Relaxed structures: LiRhO2

In LiRhO2, every Rh atom was replaced by Al, Co or Ga. Each began in the structure of LiRhO2, and the atoms and the lattice relaxed within its symmetry.

LiGaO2 (R-3m), relaxed in PBEsol (VASP):
{"group": "R-3m", "cell": {"a": 2.916, "c": 14.431}, "sites": [["Ga", "3a", 0, 0, 0], ["Li", "3b", 0, 0, 0.5], ["O", "6c", 0, 0, 0.258]]}

LiAlO2 (R-3m), held on the lattice of LiRhO2, relaxed in PBE (CP2K):
{"group": "R-3m", "cell": {"a": 3.088, "c": 14.227}, "sites": [["Al", "3a", 0, 0, 0], ["Li", "3b", 0, 0, 0.5], ["O", "6c", 0, 0, 0.2643]]}
